Relaxed structures: Ca3Pt4Si2

One point defect at a time was put into Ca3Pt4Si2: Pt vacancy (3-fold site); Pt vacancy (9-fold site). The perfect cell has 27 atoms. Its lattice was held, and the atoms relaxed.

Ca3Pt4Si2 (C2/m), relaxed in PBEsol:
{"group": "C2/m", "cell": {"a": 10.51, "b": 4.246, "c": 8.27, "beta": 108.57}, "sites": [["Ca", "2a", 0, 0, 0], ["Ca", "4i", 0.1251, 0.5, 0.6987], ["Pt", "4i", 0.1058, 0, 0.4255], ["Pt", "4i", 0.222, 0.5, 0.0855], ["Si", "4i", 0.1752, 0.5, 0.3428]]}

A neutral Pt vacancy (3-fold site) in Ca3Pt4Si2 (C2/m), 27-atom cell, relaxed in r2SCAN:
26
Lattice="-5.3104 -6.3759 -0.0107 -5.3104 6.3759 -0.0107 2.7149 0 -7.9189" pbc="T T T"
Ca -2.583 -2.125 -7.896
Ca -2.583 2.125 -7.896
Pt -5.817 -2.134 -7.263
Pt -5.817 2.134 -7.263
Pt -0.429 0 -7.25
Ca -4.692 -4.311 -5.542
Ca -4.834 0 -5.511
Ca -4.692 4.311 -5.542
Si -1.71 0 -5.297
Si -1.603 -4.063 -5.242
Si -1.603 4.063 -5.242
Pt -2.677 -2.074 -4.566
Pt -2.677 2.074 -4.566
Pt -5.363 -2.054 -3.399
Pt -5.363 2.054 -3.399
Pt -0.163 0 -3.317
Si -0.923 -2.193 -2.726
Si -0.923 2.193 -2.726
Ca -3.14 -4.345 -2.467
Ca -3.14 4.345 -2.467
Si -6.011 0 -2.418
Ca -3.075 0 -2.366
Pt -2.093 -2.19 -0.71
Pt -7.495 0 -0.651
Pt -2.093 2.19 -0.71
Ca -0.007 0 -0.114

A neutral Pt vacancy (3-fold site) in Ca3Pt4Si2 (C2/m), 27-atom cell, relaxed in PBEsol:
26
Lattice="-5.2552 -6.3691 -0.0229 -5.2552 6.3691 -0.0229 2.6683 0 -7.8277" pbc="T T T"
Ca -2.579 -2.121 -7.824
Ca -2.579 2.121 -7.824
Pt -5.765 -2.133 -7.201
Pt -0.441 0 -7.191
Pt -5.765 2.133 -7.201
Ca -4.652 -4.317 -5.5
Ca -4.801 0 -5.465
Ca -4.652 4.317 -5.5
Si -6.848 -2.308 -5.186
Si -1.704 0 -5.231
Si -6.848 2.308 -5.186
Pt -2.684 -2.074 -4.517
Pt -2.684 2.074 -4.517
Pt -5.272 -2.058 -3.369
Pt -5.272 2.058 -3.369
Pt -0.144 0 -3.283
Si -0.928 -2.192 -2.721
Si -0.928 2.192 -2.721
Ca -3.119 -4.346 -2.443
Si -5.963 0 -2.427
Ca -3.044 0 -2.352
Ca -3.119 4.346 -2.443
Pt -2.093 -2.183 -0.704
Pt -7.43 0 -0.653
Pt -2.093 2.183 -0.704
Ca -0.012 0 -0.11

A neutral Pt vacancy (9-fold site) in Ca3Pt4Si2 (C2/m), 27-atom cell, relaxed in r2SCAN:
26
Lattice="-5.3104 -6.3759 -0.0107 -5.3104 6.3759 -0.0107 2.7149 0 -7.9189" pbc="T T T"
Ca 2.668 0 -7.834
Pt -0.483 0 -7.296
Pt -5.862 -2.204 -7.211
Pt -5.862 2.204 -7.211
Ca -4.748 0 -5.688
Ca -4.748 -4.233 -5.516
Ca -4.748 4.233 -5.516
Si -1.712 0 -5.324
Si -6.992 -2.071 -5.168
Si -6.992 2.071 -5.168
Pt -8.033 0 -4.606
Pt -2.54 -2.14 -4.536
Pt -2.54 2.14 -4.536
Pt -5.241 -2.143 -3.358
Pt -0.097 0 -3.376
Pt -5.241 2.143 -3.358
Si -6.177 0 -2.963
Si -0.905 -2.156 -2.661
Si -0.905 2.156 -2.661
Ca -3.164 0 -2.421
Ca -3.114 -4.38 -2.332
Ca -3.114 4.38 -2.332
Pt -2.111 -2.167 -0.68
Pt -2.111 2.167 -0.68
Ca -5.282 -2.172 -0.048
Ca -5.282 2.172 -0.048

A neutral Pt vacancy (9-fold site) in Ca3Pt4Si2 (C2/m), 27-atom cell, relaxed in PBEsol:
26
Lattice="-5.2552 -6.3691 -0.0229 -5.2552 6.3691 -0.0229 2.6683 0 -7.8277" pbc="T T T"
Ca 2.628 0 -7.748
Pt -0.488 0 -7.219
Pt -5.814 -2.205 -7.149
Pt -5.814 2.205 -7.149
Ca -4.714 0 -5.658
Ca -4.706 -4.237 -5.48
Ca -4.706 4.237 -5.48
Si -1.701 0 -5.239
Si -6.92 -2.076 -5.101
Si -6.92 2.076 -5.101
Pt -7.969 0 -4.56
Pt -2.569 -2.138 -4.496
Pt -2.569 2.138 -4.496
Pt -5.161 -2.136 -3.342
Pt -0.07 0 -3.338
Pt -5.161 2.136 -3.342
Si -6.121 0 -2.939
Si -0.91 -2.16 -2.665
Si -0.91 2.16 -2.665
Ca -3.131 0 -2.396
Ca -3.092 -4.376 -2.303
Ca -3.092 4.376 -2.303
Pt -2.104 -2.157 -0.68
Pt -2.104 2.157 -0.68
Ca -5.235 -2.167 -0.06
Ca -5.235 2.167 -0.06
